Relaxed structures: Nb3VO10

Biaxial strain was applied to Nb3VO10 in the (001) plane. Positive strain is tensile. Indices refer to the conventional cell of the ordered crystal (P1). The atoms and the rest of the lattice relaxed, so that the only stress is the imposed one.

Nb3VO10 (P1), -1.6% biaxial strain in the (001) plane, relaxed in r2SCAN (VASP):
14
Lattice="2.3186 1.5561 6.1651 -2.4368 1.5561 6.1632 0.0212 -5.4281 -0.023" pbc="T T T"
O 0.256 -2.831 2.473
O -0.385 -0.044 2.507
Nb -1.257 -0.192 4.406
Nb 1.259 -2.908 4.514
O -0.317 -1.705 4.788
O 0.277 1.015 4.838
O -1.977 0.228 6.106
O 1.839 -2.49 6.263
O -0.279 -3.358 7.498
O 0.234 -0.741 7.495
V 1.166 -2.046 7.904
Nb -1.332 0.661 7.863
O 0.296 -2.229 9.733
O -0.46 0.427 9.75

Nb3VO10 (P1), -1.6% biaxial strain in the (001) plane, relaxed in PBEsol (GPAW):
14
Lattice="2.3117 1.5505 6.1371 -2.4364 1.5499 6.1379 0.0205 -5.4099 -0.0224" pbc="T T T"
O 0.264 -2.819 2.474
O -0.385 -0.047 2.5
Nb -1.266 -0.201 4.39
Nb 1.258 -2.909 4.48
O -0.308 -1.681 4.763
O 0.262 1.028 4.809
O -1.972 0.221 6.083
O 1.825 -2.485 6.225
O -0.287 -3.36 7.474
O 0.225 -0.744 7.471
Nb -1.34 0.662 7.836
V 1.166 -2.037 7.867
O 0.291 -2.221 9.693
O -0.463 0.427 9.704

Nb3VO10 (P1), -0.8% biaxial strain in the (001) plane, relaxed in r2SCAN (VASP):
14
Lattice="2.3392 1.5573 6.133 -2.4549 1.5572 6.1297 0.0214 -5.4722 -0.0135" pbc="T T T"
O 0.247 -2.855 2.463
O -0.379 -0.046 2.49
Nb -1.257 -0.21 4.378
Nb 1.26 -2.947 4.487
O -0.306 -1.71 4.764
O 0.269 1.028 4.808
O -1.974 0.212 6.079
O 1.837 -2.526 6.233
O -0.278 -3.407 7.471
O 0.235 -0.772 7.464
Nb -1.33 0.66 7.832
V 1.169 -2.071 7.876
O 0.296 -2.269 9.694
O -0.451 0.407 9.705

Nb3VO10 (P1), -0.8% biaxial strain in the (001) plane, relaxed in PBEsol (GPAW):
14
Lattice="2.3321 1.55 6.1055 -2.4545 1.5494 6.1051 0.0207 -5.4538 -0.0114" pbc="T T T"
O 0.255 -2.843 2.464
O -0.378 -0.048 2.482
Nb -1.265 -0.218 4.362
Nb 1.258 -2.948 4.454
O -0.296 -1.686 4.738
O 0.254 1.041 4.779
O -1.968 0.203 6.057
O 1.822 -2.523 6.198
O -0.285 -3.413 7.449
O 0.224 -0.779 7.442
V 1.169 -2.065 7.841
Nb -1.339 0.657 7.808
O 0.29 -2.264 9.657
O -0.453 0.404 9.662

Nb3VO10 (P1), +0.8% biaxial strain in the (001) plane, relaxed in r2SCAN (VASP):
14
Lattice="2.3796 1.5626 6.0713 -2.4917 1.5626 6.0658 0.0217 -5.5604 0.0033" pbc="T T T"
O 0.231 -2.905 2.444
O -0.367 -0.052 2.457
Nb -1.257 -0.245 4.324
Nb 1.261 -3.026 4.433
O -0.287 -1.723 4.713
O 0.258 1.053 4.748
O -1.964 0.185 6.026
O 1.828 -2.594 6.177
O -0.28 -3.498 7.42
O 0.237 -0.825 7.405
V 1.175 -2.114 7.823
Nb -1.329 0.663 7.774
O 0.295 -2.341 9.617
O -0.434 0.374 9.621

Nb3VO10 (P1), +0.8% biaxial strain in the (001) plane, relaxed in PBEsol (GPAW):
14
Lattice="2.3726 1.5526 6.0443 -2.4913 1.552 6.0416 0.021 -5.5418 0.0079" pbc="T T T"
O 0.237 -2.892 2.445
O -0.365 -0.053 2.447
Nb -1.263 -0.251 4.307
Nb 1.258 -3.025 4.402
O -0.278 -1.698 4.688
O 0.243 1.066 4.719
O -1.953 0.173 6.006
O 1.81 -2.593 6.144
O -0.286 -3.511 7.403
O 0.225 -0.838 7.385
V 1.173 -2.114 7.792
Nb -1.336 0.653 7.752
O 0.286 -2.343 9.586
O -0.434 0.364 9.581

Nb3VO10 (P1), +1.6% biaxial strain in the (001) plane, relaxed in r2SCAN (VASP):
14
Lattice="2.3997 1.5664 6.0415 -2.5103 1.5663 6.0349 0.0219 -5.6045 0.0108" pbc="T T T"
O 0.222 -2.931 2.434
O -0.362 -0.057 2.441
Nb -1.257 -0.263 4.296
Nb 1.262 -3.065 4.407
O -0.28 -1.731 4.688
O 0.255 1.064 4.718
O -1.956 0.174 6
O 1.822 -2.627 6.15
O -0.283 -3.54 7.395
O 0.24 -0.847 7.377
Nb -1.329 0.666 7.746
V 1.177 -2.133 7.798
O 0.294 -2.374 9.58
O -0.426 0.361 9.58

Nb3VO10 (P1), +1.6% biaxial strain in the (001) plane, relaxed in PBEsol (GPAW):
14
Lattice="2.3927 1.5556 6.0145 -2.5097 1.5549 6.0107 0.0212 -5.5857 0.0162" pbc="T T T"
O 0.228 -2.917 2.435
O -0.359 -0.056 2.43
Nb -1.262 -0.267 4.279
Nb 1.258 -3.062 4.377
O -0.27 -1.706 4.662
O 0.24 1.077 4.688
O -1.943 0.161 5.98
O 1.802 -2.626 6.118
O -0.288 -3.555 7.379
O 0.227 -0.863 7.358
Nb -1.336 0.654 7.725
V 1.174 -2.136 7.768
O 0.284 -2.378 9.55
O -0.425 0.348 9.541

Nb3VO10 (P1), +1.6% biaxial strain in the (001) plane, other dimensions held, relaxed in r2SCAN (VASP):
14
Lattice="2.3971 1.5844 6.1019 -2.5129 1.5843 6.0973 0.0219 -5.6046 -0.0049" pbc="T T T"
O 0.216 -2.926 2.442
O -0.362 -0.051 2.468
Nb -1.263 -0.239 4.338
Nb 1.267 -3.04 4.451
O -0.277 -1.711 4.712
O 0.253 1.086 4.753
O -1.938 0.191 6.056
O 1.808 -2.611 6.2
O -0.288 -3.526 7.464
O 0.232 -0.832 7.453
Nb -1.34 0.683 7.823
V 1.176 -2.115 7.869
O 0.289 -2.348 9.662
O -0.428 0.389 9.667

Nb3VO10 (P1), +1.6% biaxial strain in the (001) plane, other dimensions held, relaxed in PBEsol (GPAW):
14
Lattice="2.39 1.5754 6.0747 -2.5125 1.5748 6.073 0.0212 -5.5858 -0.0013" pbc="T T T"
O 0.222 -2.912 2.444
O -0.359 -0.05 2.457
Nb -1.269 -0.243 4.32
Nb 1.262 -3.037 4.419
O -0.269 -1.687 4.685
O 0.238 1.099 4.723
O -1.925 0.18 6.036
O 1.788 -2.608 6.166
O -0.293 -3.538 7.446
O 0.221 -0.844 7.434
V 1.173 -2.115 7.837
Nb -1.346 0.674 7.801
O 0.278 -2.349 9.63
O -0.429 0.38 9.627
